Relaxed structures: WSeTe

In WSeTe, every W atom was replaced by Nb, Mo or Sn. Each began in the structure of WSeTe, and the atoms and the lattice relaxed within its symmetry.

WSeTe (P1), relaxed in rev-vdW-DF2 (VASP):
12
Lattice="0.0042 -6.7762 0.0012 2.2058 -3.3887 -5.7083 5.2511 -1.6981 5.7162" pbc="T T T"
Te 3.002 -8.472 -4.098
Se 3.201 -5.09 -3.999
W 4.474 -8.473 -1.775
W 4.479 -5.082 -1.772
Se 2.649 -6.782 -0.916
Se 2.639 -3.389 -0.915
Te 5.002 -8.466 0.981
Te 4.988 -5.089 0.985
W 2.884 -6.793 1.768
W 2.896 -3.378 1.772
Se 4.161 -6.775 3.965
Te 4.394 -3.388 4.059

SnSeTe (P1), relaxed in rev-vdW-DF2 (VASP):
12
Lattice="0.0947 -8.1905 0.0953 3.015 -4.0451 -6.5033 3.9118 -2.2099 5.3652" pbc="T T T"
Te 3.536 -10.24 -5.043
Se 3.745 -6.198 -4.995
Sn 4.247 -6.155 -2.208
Sn 4.236 -10.302 -2.117
Se 2.277 -8.208 -1.663
Se 2.241 -4.166 -1.736
Te 4.908 -6.256 0.705
Te 4.926 -10.247 0.781
Sn 2.765 -4.141 1.037
Sn 2.662 -8.306 1.139
Se 3.188 -8.256 3.906
Te 3.399 -4.199 3.937

SnSeTe (P1), held on the lattice of WSeTe, relaxed in rev-vdW-DF2 (VASP):
12
Lattice="0.0041 -6.7786 0.0011 2.2026 -3.39 -5.7082 5.2452 -1.6985 5.7166" pbc="T T T"
Te 2.427 -8.223 -4.596
Se 3.481 -5.303 -3.721
Sn 3.808 -8.291 -1.772
Se 1.404 -6.682 -1.54
Sn 4.723 -5.224 -1.182
Se 2.46 -3.661 -0.9
Te 5.144 -8.197 0.983
Sn 2.647 -6.62 1.083
Te 6.092 -5.28 1.738
Sn 3.467 -3.603 1.705
Se 3.946 -6.517 3.738
Te 5.114 -3.601 4.521
